Relaxed structures: RuCuAl4

Films of RuCuAl4 with (11-20) faces were cut to different thicknesses. Each has the bulk's composition, and bare surfaces. Indices refer to the conventional cell of the ordered crystal (R-3m). On the cubic axes of the simpler crystal in which Cu and Ru aren't told apart, (11-20) is of the type {110}. The in-plane lattice was held at the bulk's, and all atoms relaxed.

The (11-20) surface of RuCuAl4 (R-3m), 4.1 Å film, relaxed in PBE (GPAW):
12
Lattice="7.2225 0.0007 0 -2.3526 6.7399 0 0 0 15.0591" pbc="T T F"
Ru 2.435 3.37 6.439
Cu 0 0 6.474
Al 0.012 2.516 6.511
Al 4.857 4.224 6.511
Al 2.297 0.886 6.789
Al 2.573 5.854 6.789
Al 3.749 2.484 8.27
Al 1.12 4.256 8.27
Al 6.034 0.854 8.548
Al -1.164 5.886 8.548
Ru 3.611 0 8.62
Cu -1.176 3.37 8.585

The (11-20) surface of RuCuAl4 (R-3m), 6.2 Å film, relaxed in PBE (GPAW):
18
Lattice="7.2225 0.0007 0 -2.3526 6.7399 0 0 0 17.1182" pbc="T T F"
Ru 2.435 3.37 6.412
Cu 0 0 6.535
Al 0.067 2.532 6.575
Al 4.803 4.209 6.575
Al 2.353 0.919 6.664
Al 2.517 5.822 6.664
Ru 3.611 0 8.559
Al 5.989 0.882 8.559
Al 3.507 2.596 8.559
Cu -1.176 3.37 8.559
Al 1.363 4.145 8.559
Al -1.119 5.859 8.559
Al 2.353 0.919 10.454
Al 0.067 2.532 10.543
Al 4.803 4.209 10.543
Al 2.517 5.822 10.454
Cu 0 0 10.583
Ru 2.435 3.37 10.707

The (11-20) surface of RuCuAl4 (R-3m), 8.2 Å film, relaxed in PBE (GPAW):
24
Lattice="7.2225 0.0007 0 -2.3526 6.7399 0 0 0 19.1774" pbc="T T F"
Ru 2.435 3.37 6.438
Cu 0 0 6.521
Al 2.327 0.926 6.611
Al 0.065 2.535 6.608
Al 4.805 4.206 6.608
Al 2.543 5.814 6.611
Ru 3.611 0 8.459
Al 5.989 0.855 8.571
Al 3.519 2.555 8.551
Cu -1.176 3.37 8.59
Al 1.351 4.186 8.551
Al -1.119 5.886 8.571
Cu 0 0 10.587
Al 2.527 0.816 10.626
Al 0.058 2.516 10.606
Al 4.812 4.225 10.606
Al 2.342 5.925 10.626
Ru 2.435 3.37 10.718
Al 5.982 0.836 12.569
Al 3.72 2.444 12.566
Al 1.15 4.296 12.566
Al -1.112 5.905 12.569
Ru 3.611 0 12.74
Cu -1.176 3.37 12.657
